Crystal record: TlGeVCl6 (P312)

The starting structure is a calculated one from the Alexandria database (agm005092391).

Method
The geometry is from PBEsol (our DFT code, 420 eV cutoff) under symmetry constraints. Values from the machine-learned potential PET-OMat-S and r2SCAN (our DFT code) follow a separate relaxation.

Computing times, on virtual CPUs of a shared AMD EPYC server
Method | k-points | One run
PBEsol (our DFT code) | 5×5×4 | 52 s on 1 CPU
r2SCAN (our DFT code) | 5×5×4 | 49 s on 1 CPU
HSE06 (VASP) | 3×3×2 | not given
HSE06 (our DFT code) | 3×3×2 | 52 s on 2 CPUs
PET-OMat-S | n/a | under 1 s on 1 CPU
PBEsol+DMFT (w2dynamics) | 6×6×6 | not given
One run is the wall time to compute the 9-atom cell from scratch, at fixed geometry with those k-points, plus any analysis of its bands, orbitals and charges, which differs between methods. DMFT's k-points and times are for primitive cells, which can have fewer atoms, and one run covers its bands and all the iterations of its loop.

PBEsol often misses the gap of magnetic compounds like this one. Bulk TlGeVCl6 was computed with parallel spins. At its relaxed geometry under PBEsol, the lower of two antiparallel starts ends within 15 meV per magnetic atom, so the true order is left open.

Structure
The crystal is trigonal (P312). Its primitive cell in POSCAR format:
TlGeVCl6
1.0
6.5179 0 0
-3.259 5.6447 0
0 0 6.7799
Cl V Ge Tl
6 1 1 1
Direct
0.3812 0.0267 0.701
0.9733 0.3545 0.701
0.6455 0.6188 0.701
0.9733 0.6188 0.299
0.6455 0.0267 0.299
0.3812 0.3545 0.299
0.6667 0.3333 0.5
0.3333 0.6667 0.5
0 0 0

Tl has 6 Cl at 3.14 Å; V has 6 Cl at 2.37 Å; Ge has 6 Cl at 2.59 Å.

Properties
Formation energy (eV/atom): PBEsol gives −1.089, PET-OMat-S gives −1.244, r2SCAN gives −1.271
Bulk modulus (GPa): PBEsol gives 21, PET-OMat-S gives 17
Shear modulus (GPa): PBEsol gives 8, PET-OMat-S gives 6

The hybrid M08-SO in the program VASP has no result, as it failed a test of convergence.

Stability
At 0 K, PBEsol finds no imaginary vibration at the zone centre, though r2SCAN finds it unstable against strain.